Relaxed structures: In3Al2NAs4

Films of In3Al2NAs4 with (010) faces were cut to different thicknesses. Each has the bulk's composition, and bare surfaces. Indices refer to the conventional cell of the ordered crystal (Cm). On the hexagonal axes of the simpler crystal in which N and As aren't told apart, (010) is of the type {11-20}. The in-plane lattice was held at the bulk's, and all atoms relaxed.

The (010) surface of In3Al2NAs4 (R3m), 4.0 Å film, relaxed in PBEsol (VASP):
20
Lattice="16.7542 0.0055 0 -0.9742 6.9115 0 0 0 15.0138" pbc="T T F"
As -0.303 2.964 6.007
As 2.772 6.037 6.028
As 6.513 2.037 6.241
As 9.415 4.885 6.278
In 1.922 3.803 7.133
Al 8.617 2.78 7.232
Al 4.794 6.801 7.179
N 13.502 0.51 7.268
In 11.721 5.519 7.327
In 15.516 0.977 7.416
In 15.029 4.433 7.598
In 12.208 2.063 7.687
N 13.015 3.966 7.746
Al 5.281 3.345 7.835
Al 8.13 6.235 7.782
In 2.409 0.348 7.881
As 9.902 1.429 8.736
As 6.026 5.492 8.773
As 3.259 2.581 8.985
As -0.791 6.42 9.007

The (010) surface of In3Al2NAs4 (R3m), 6.0 Å film, relaxed in PBEsol (VASP):
30
Lattice="16.7542 0.0055 0 -0.9742 6.9115 0 0 0 17.0276" pbc="T T F"
As 2.626 6.335 6.049
As 15.978 3.495 6.059
As 6.418 2.161 6.281
As 9.403 4.877 6.278
In 1.743 3.954 6.673
In 15.407 1.064 6.756
N 13.412 0.474 6.854
Al 8.716 2.631 6.924
Al 4.87 6.774 6.867
In 11.891 5.357 7.009
In 2.778 0.108 8.514
As 9.981 1.251 8.514
In 12.596 1.698 8.514
As 3.153 2.705 8.514
Al 5.639 2.967 8.514
N 12.88 3.982 8.514
In 15.076 4.194 8.514
As 6.11 5.422 8.514
Al 8.601 5.692 8.514
As -0.829 6.683 8.514
In 11.891 5.357 10.019
Al 8.716 2.631 10.103
N 13.412 0.474 10.174
Al 4.87 6.774 10.16
In 15.407 1.064 10.271
In 1.743 3.954 10.354
As 6.418 2.161 10.747
As 9.403 4.877 10.75
As 15.978 3.495 10.968
As 2.626 6.335 10.978

The (010) surface of In3Al2NAs4 (R3m), 8.1 Å film, relaxed in PBEsol (VASP):
40
Lattice="16.7542 0.0055 0 -0.9742 6.9115 0 0 0 19.0413" pbc="T T F"
As 15.988 3.438 5.917
As 2.604 6.325 5.943
As 6.483 2.147 6.243
As 9.405 4.912 6.277
In 1.702 3.985 6.7
In 15.389 1.109 6.886
Al 4.789 6.822 6.931
N 13.412 0.47 7.098
Al 8.711 2.707 7.056
In 11.789 5.376 7.273
In 2.631 0.182 8.296
In 15.038 4.258 8.283
Al 5.596 3.048 8.353
Al 8.476 5.818 8.378
As 3.154 2.729 8.473
As 9.955 1.33 8.617
In 12.594 1.751 8.581
N 12.886 4.017 8.576
As 6.017 5.491 8.565
As -0.93 6.714 8.604
As -0.442 3.258 10.437
As 9.468 4.786 10.425
N 13.373 0.561 10.466
As 6.505 2.035 10.476
In 12.107 5.207 10.461
As 2.667 6.185 10.569
Al 8.964 2.363 10.664
In 2.144 3.637 10.746
Al 5.109 6.504 10.688
In 15.525 0.803 10.758
In 12.277 1.92 11.769
N 12.925 3.926 11.944
Al 8.223 6.163 11.986
Al 5.276 3.366 12.111
In 14.902 4.565 12.155
In 2.189 0.529 12.342
As 9.892 1.456 12.765
As 5.996 5.603 12.798
As 3.091 2.869 13.099
As 15.5 6.894 13.125
